Crystal record: Mn2ZnGa (P4/mmm)

The starting structure is a calculated one from the Alexandria database (agm001215231).

Method
We optimised the atoms and lattice with plane-wave PBEsol in VASP, keeping the symmetry. We then ran MS-B86bl (VASP) on the result. For comparison we relaxed it with the machine-learned potential PET-OMat-S and r2SCAN (GPAW).

Computing times, on virtual CPUs of a shared AMD EPYC server
Method | k-points | One run
PBEsol (VASP) | 10×10×11 | not given
MS-B86bl (VASP) | 10×10×11 | not given
r2SCAN (GPAW) | 10×10×11 | 5.8 min on 8 CPUs
RPA@PBEsol (VASP) | n/a | not given
PET-OMat-S | n/a | under 1 s on 1 CPU
PBEsol+DMFT (w2dynamics) | 16×16×16 | not given
One run is the wall time to compute the 4-atom cell from scratch, at fixed geometry with those k-points, plus any analysis of its bands, orbitals and charges, which differs between methods. The RPA's time for a cell covers about twenty starts of its program, on the primitive cell and several k-meshes, which count as one run. DMFT's k-points and times are for primitive cells, which can have fewer atoms, and one run covers its bands and all the iterations of its loop.

The formation energy's elemental references include antiferromagnetic fcc Mn. The Fermi velocity is from interpolated bands, which at times puts it 10 to 20% too low. MS-B86bl is a meta-GGA “made simple”, meant for molecules on metals. The density of states is a broadened average over interpolated bands, and can be 20% or more from the value at the Fermi level itself. Bulk Mn2ZnGa was computed with parallel spins. At its relaxed geometry under PBEsol, the lower of two antiparallel starts ends about 60 meV per magnetic atom higher, and no other order was tried.

Structure
The crystal is tetragonal (P4/mmm). Its primitive cell in fractional coordinates:
a, b, c = 3.792, 3.792, 3.541 Å; α, β, γ = 90°, 90°, 90°
Mn 0 0.5 0.5
Mn 0.5 0 0.5
Zn 0 0 0
Ga 0.5 0.5 0

Properties
Property | Method and value
Formation energy (eV/atom) | PBEsol gives −0.062, PET-OMat-S gives −0.085, r2SCAN gives −0.162
Spin moment per atom (μB) | PBEsol gives 1.30, MS-B86bl gives 1.39, r2SCAN gives 1.56
Volume per atom (Å³) | PBEsol gives 12.73, PET-OMat-S gives 13.51, r2SCAN gives 13.76
Bulk modulus (GPa) | PET-OMat-S gives 95
Density of states at E_F (states/eV per atom) | PBEsol gives 0.53, MS-B86bl gives 0.49, r2SCAN gives 0.54
Mean Fermi velocity (10⁵ m/s) | PBEsol gives 3.8, MS-B86bl gives 4.6, r2SCAN gives 4.3

It has no band gap in PBEsol, and the states at the Fermi level are mainly Mn d. Dynamical mean-field theory (PBEsol+DMFT in w2dynamics; U = 6 eV and J = 0.76 eV on Mn d) describes the paramagnet at 600 K. Such results depend on U and J. The paramagnet is a bad metal, in which d electrons of Mn scatter too strongly to form quasiparticles, so it has no mass enhancement. It has unscreened d moments of up to 2.7 μB.

Stability
At 0 K, PET-OMat-S finds no imaginary vibration in a supercell of 32 atoms. The RPA's numerical error is about 5 meV per atom in a crystal with a clear gap and 15 in one without (40 in a magnetic metal), or at times three times that, so it doesn't resolve smaller differences. Its formation energies count from magnetic elements whose own energies can be 0.1 to 0.2 eV per atom off. In RPA@PBEsol (VASP), at the PBEsol geometry and so with some strain energy, this crystal's formation energy from the elements is −0.125 eV/atom.